Relaxed structures: LiLaTiO4

In LiLaTiO4, every Li atom was replaced by Na or Ag. Each began in the structure of LiLaTiO4, and the atoms and the lattice relaxed within its symmetry.

LiLaTiO4 (P4/nmm), relaxed in HSE06 (VASP):
{"group": "P4/nmm", "origin": 2, "cell": {"a": 3.734, "c": 12.229}, "sites": [["La", "2c", 0.25, 0.25, 0.618], ["Li", "2a", 0.25, 0.75, 0], ["O", "2c", 0.25, 0.25, 0.0603], ["O", "2c", 0.25, 0.25, 0.4234], ["O", "4f", 0.25, 0.75, 0.244], ["Ti", "2c", 0.25, 0.25, 0.2049]]}

LiLaTiO4 (P4/nmm), relaxed in PBEsol (VASP):
{"group": "P4/nmm", "origin": 2, "cell": {"a": 3.739, "c": 12.109}, "sites": [["La", "2c", 0.25, 0.25, 0.6178], ["Li", "2a", 0.25, 0.75, 0], ["O", "2c", 0.25, 0.25, 0.0589], ["O", "2c", 0.25, 0.25, 0.423], ["O", "4f", 0.25, 0.75, 0.245], ["Ti", "2c", 0.25, 0.25, 0.2058]]}

LiLaTiO4 (P4/nmm), relaxed in r2SCAN (VASP):
{"group": "P4/nmm", "origin": 2, "cell": {"a": 3.752, "c": 12.203}, "sites": [["La", "2c", 0.25, 0.25, 0.6183], ["Li", "2a", 0.25, 0.75, 0], ["O", "2c", 0.25, 0.25, 0.0581], ["O", "2c", 0.25, 0.25, 0.423], ["O", "4f", 0.25, 0.75, 0.2433], ["Ti", "2c", 0.25, 0.25, 0.204]]}

LiLaTiO4 (P4/nmm), relaxed in N12 (VASP):
{"group": "P4/nmm", "origin": 2, "cell": {"a": 3.716, "c": 12.204}, "sites": [["La", "2c", 0.25, 0.25, 0.6171], ["Li", "2a", 0.25, 0.75, 0], ["O", "2c", 0.25, 0.25, 0.0606], ["O", "2c", 0.25, 0.25, 0.4247], ["O", "4f", 0.25, 0.75, 0.2454], ["Ti", "2c", 0.25, 0.25, 0.2056]]}

NaLaTiO4 (P4/nmm), relaxed in HSE06 (VASP):
{"group": "P4/nmm", "origin": 2, "cell": {"a": 3.858, "c": 12.46}, "sites": [["La", "2c", 0.25, 0.25, 0.613], ["Na", "2a", 0.25, 0.75, 0], ["O", "2c", 0.25, 0.25, 0.0877], ["O", "2c", 0.25, 0.25, 0.4244], ["O", "4f", 0.25, 0.75, 0.2594], ["Ti", "2c", 0.25, 0.25, 0.2286]]}

NaLaTiO4 (P4/nmm), relaxed in PBEsol (VASP):
{"group": "P4/nmm", "origin": 2, "cell": {"a": 3.859, "c": 12.386}, "sites": [["La", "2c", 0.25, 0.25, 0.6127], ["Na", "2a", 0.25, 0.75, 0], ["O", "2c", 0.25, 0.25, 0.0872], ["O", "2c", 0.25, 0.25, 0.4245], ["O", "4f", 0.25, 0.75, 0.2605], ["Ti", "2c", 0.25, 0.25, 0.23]]}

NaLaTiO4 (P4/nmm), relaxed in r2SCAN (VASP):
{"group": "P4/nmm", "origin": 2, "cell": {"a": 3.872, "c": 12.442}, "sites": [["La", "2c", 0.25, 0.25, 0.6134], ["Na", "2a", 0.25, 0.75, 0], ["O", "2c", 0.25, 0.25, 0.0852], ["O", "2c", 0.25, 0.25, 0.4241], ["O", "4f", 0.25, 0.75, 0.2583], ["Ti", "2c", 0.25, 0.25, 0.2274]]}

NaLaTiO4 (P4/nmm), relaxed in N12 (VASP):
{"group": "P4/nmm", "origin": 2, "cell": {"a": 3.839, "c": 12.409}, "sites": [["La", "2c", 0.25, 0.25, 0.6126], ["Na", "2a", 0.25, 0.75, 0], ["O", "2c", 0.25, 0.25, 0.0861], ["O", "2c", 0.25, 0.25, 0.426], ["O", "4f", 0.25, 0.75, 0.2593], ["Ti", "2c", 0.25, 0.25, 0.2277]]}

AgLaTiO4 (P4/nmm), unstable to distortion according to a learned potential, relaxed in HSE06 (VASP):
{"group": "P4/nmm", "origin": 2, "cell": {"a": 3.837, "c": 13.153}, "sites": [["Ag", "2a", 0.25, 0.75, 0], ["La", "2c", 0.25, 0.25, 0.6073], ["O", "2c", 0.25, 0.25, 0.1064], ["O", "2c", 0.25, 0.25, 0.4277], ["O", "4f", 0.25, 0.75, 0.2717], ["Ti", "2c", 0.25, 0.25, 0.2416]]}

AgLaTiO4 (P4/nmm), unstable to distortion according to a learned potential, relaxed in PBEsol (VASP):
{"group": "P4/nmm", "origin": 2, "cell": {"a": 3.811, "c": 13.181}, "sites": [["Ag", "2a", 0.25, 0.75, 0], ["La", "2c", 0.25, 0.25, 0.6066], ["O", "2c", 0.25, 0.25, 0.1057], ["O", "2c", 0.25, 0.25, 0.4282], ["O", "4f", 0.25, 0.75, 0.2728], ["Ti", "2c", 0.25, 0.25, 0.242]]}

AgLaTiO4 (P4/nmm), unstable to distortion according to a learned potential, relaxed in r2SCAN (VASP):
{"group": "P4/nmm", "origin": 2, "cell": {"a": 3.84, "c": 13.232}, "sites": [["Ag", "2a", 0.25, 0.75, 0], ["La", "2c", 0.25, 0.25, 0.6071], ["O", "2c", 0.25, 0.25, 0.1056], ["O", "2c", 0.25, 0.25, 0.4279], ["O", "4f", 0.25, 0.75, 0.2716], ["Ti", "2c", 0.25, 0.25, 0.2412]]}

AgLaTiO4 (P4/nmm), unstable to distortion according to a learned potential, relaxed in N12 (VASP):
{"group": "P4/nmm", "origin": 2, "cell": {"a": 3.801, "c": 13.222}, "sites": [["Ag", "2a", 0.25, 0.75, 0], ["La", "2c", 0.25, 0.25, 0.6064], ["O", "2c", 0.25, 0.25, 0.1061], ["O", "2c", 0.25, 0.25, 0.4296], ["O", "4f", 0.25, 0.75, 0.2725], ["Ti", "2c", 0.25, 0.25, 0.241]]}
